Relaxed structures: MgSc2SnO6

In MgSc2SnO6, every Sc atom was replaced by Y or In. Each began in the structure of MgSc2SnO6, and the atoms and the lattice relaxed within its symmetry.

MgSc2SnO6 (P-6m2), unstable to distortion according to a learned potential, relaxed in HSE06 (VASP):
{"group": "P-6m2", "cell": {"a": 3.487, "c": 11.387}, "sites": [["Mg", "1f", "2/3", "1/3", 0.5], ["O", "1a", 0, 0, 0], ["O", "1b", 0, 0, 0.5], ["O", "2h", "1/3", "2/3", 0.1712], ["O", "2i", "2/3", "1/3", 0.3262], ["Sc", "2g", 0, 0, 0.2825], ["Sn", "1c", "1/3", "2/3", 0]]}

MgSc2SnO6 (P-6m2), unstable to distortion according to a learned potential, relaxed in r2SCAN (VASP):
{"group": "P-6m2", "cell": {"a": 3.492, "c": 11.396}, "sites": [["Mg", "1f", "2/3", "1/3", 0.5], ["O", "1a", 0, 0, 0], ["O", "1b", 0, 0, 0.5], ["O", "2h", "1/3", "2/3", 0.1721], ["O", "2i", "2/3", "1/3", 0.3268], ["Sc", "2g", 0, 0, 0.2825], ["Sn", "1c", "1/3", "2/3", 0]]}

MgSc2SnO6 (P-6m2), unstable to distortion according to a learned potential, relaxed in SG4 (VASP):
{"group": "P-6m2", "cell": {"a": 3.488, "c": 11.341}, "sites": [["Mg", "1f", "2/3", "1/3", 0.5], ["O", "1a", 0, 0, 0], ["O", "1b", 0, 0, 0.5], ["O", "2h", "1/3", "2/3", 0.1732], ["O", "2i", "2/3", "1/3", 0.3258], ["Sc", "2g", 0, 0, 0.2824], ["Sn", "1c", "1/3", "2/3", 0]]}

MgY2SnO6 (P-6m2), relaxed in PBEsol (VASP):
{"group": "P-6m2", "cell": {"a": 3.651, "c": 11.496}, "sites": [["Mg", "1f", "2/3", "1/3", 0.5], ["O", "1a", 0, 0, 0], ["O", "1b", 0, 0, 0.5], ["O", "2h", "1/3", "2/3", 0.1695], ["O", "2i", "2/3", "1/3", 0.3291], ["Sn", "1c", "1/3", "2/3", 0], ["Y", "2g", 0, 0, 0.2809]]}

MgY2SnO6 (P-6m2), relaxed in r2SCAN (VASP):
{"group": "P-6m2", "cell": {"a": 3.658, "c": 11.566}, "sites": [["Mg", "1f", "2/3", "1/3", 0.5], ["O", "1a", 0, 0, 0], ["O", "1b", 0, 0, 0.5], ["O", "2h", "1/3", "2/3", 0.1681], ["O", "2i", "2/3", "1/3", 0.3302], ["Sn", "1c", "1/3", "2/3", 0], ["Y", "2g", 0, 0, 0.2812]]}

MgY2SnO6 (P-6m2), relaxed in SG4 (VASP):
{"group": "P-6m2", "cell": {"a": 3.651, "c": 11.496}, "sites": [["Mg", "1f", "2/3", "1/3", 0.5], ["O", "1a", 0, 0, 0], ["O", "1b", 0, 0, 0.5], ["O", "2h", "1/3", "2/3", 0.1694], ["O", "2i", "2/3", "1/3", 0.3292], ["Sn", "1c", "1/3", "2/3", 0], ["Y", "2g", 0, 0, 0.281]]}

MgIn2SnO6 (P-6m2), unstable to distortion according to a learned potential, relaxed in HSE06 (VASP):
{"group": "P-6m2", "cell": {"a": 3.524, "c": 11.698}, "sites": [["In", "2g", 0, 0, 0.2787], ["Mg", "1f", "2/3", "1/3", 0.5], ["O", "1a", 0, 0, 0], ["O", "1b", 0, 0, 0.5], ["O", "2h", "1/3", "2/3", 0.167], ["O", "2i", "2/3", "1/3", 0.3267], ["Sn", "1c", "1/3", "2/3", 0]]}

MgIn2SnO6 (P-6m2), unstable to distortion according to a learned potential, relaxed in r2SCAN (VASP):
{"group": "P-6m2", "cell": {"a": 3.531, "c": 11.718}, "sites": [["In", "2g", 0, 0, 0.2786], ["Mg", "1f", "2/3", "1/3", 0.5], ["O", "1a", 0, 0, 0], ["O", "1b", 0, 0, 0.5], ["O", "2h", "1/3", "2/3", 0.1678], ["O", "2i", "2/3", "1/3", 0.3276], ["Sn", "1c", "1/3", "2/3", 0]]}

MgIn2SnO6 (P-6m2), unstable to distortion according to a learned potential, relaxed in SG4 (VASP):
{"group": "P-6m2", "cell": {"a": 3.534, "c": 11.711}, "sites": [["In", "2g", 0, 0, 0.2774], ["Mg", "1f", "2/3", "1/3", 0.5], ["O", "1a", 0, 0, 0], ["O", "1b", 0, 0, 0.5], ["O", "2h", "1/3", "2/3", 0.1684], ["O", "2i", "2/3", "1/3", 0.3272], ["Sn", "1c", "1/3", "2/3", 0]]}

MgY2SnO6 (P-6m2), held on the lattice of MgSc2SnO6, relaxed in HSE06 (VASP):
{"group": "P-6m2", "cell": {"a": 3.486, "c": 11.387}, "sites": [["Mg", "1f", "2/3", "1/3", 0.5], ["O", "1a", 0, 0, 0], ["O", "1b", 0, 0, 0.5], ["O", "2h", "1/3", "2/3", 0.1675], ["O", "2i", "2/3", "1/3", 0.3316], ["Sn", "1c", "1/3", "2/3", 0], ["Y", "2g", 0, 0, 0.2799]]}

MgY2SnO6 (P-6m2), held on the lattice of MgSc2SnO6, relaxed in PBEsol (VASP):
{"group": "P-6m2", "cell": {"a": 3.488, "c": 11.34}, "sites": [["Mg", "1f", "2/3", "1/3", 0.5], ["O", "1a", 0, 0, 0], ["O", "1b", 0, 0, 0.5], ["O", "2h", "1/3", "2/3", 0.1692], ["O", "2i", "2/3", "1/3", 0.3312], ["Sn", "1c", "1/3", "2/3", 0], ["Y", "2g", 0, 0, 0.2795]]}

MgY2SnO6 (P-6m2), held on the lattice of MgSc2SnO6, relaxed in r2SCAN (VASP):
{"group": "P-6m2", "cell": {"a": 3.492, "c": 11.396}, "sites": [["Mg", "1f", "2/3", "1/3", 0.5], ["O", "1a", 0, 0, 0], ["O", "1b", 0, 0, 0.5], ["O", "2h", "1/3", "2/3", 0.1681], ["O", "2i", "2/3", "1/3", 0.3323], ["Sn", "1c", "1/3", "2/3", 0], ["Y", "2g", 0, 0, 0.2798]]}

MgY2SnO6 (P-6m2), held on the lattice of MgSc2SnO6, relaxed in SG4 (VASP):
{"group": "P-6m2", "cell": {"a": 3.488, "c": 11.341}, "sites": [["Mg", "1f", "2/3", "1/3", 0.5], ["O", "1a", 0, 0, 0], ["O", "1b", 0, 0, 0.5], ["O", "2h", "1/3", "2/3", 0.1692], ["O", "2i", "2/3", "1/3", 0.3313], ["Sn", "1c", "1/3", "2/3", 0], ["Y", "2g", 0, 0, 0.2796]]}
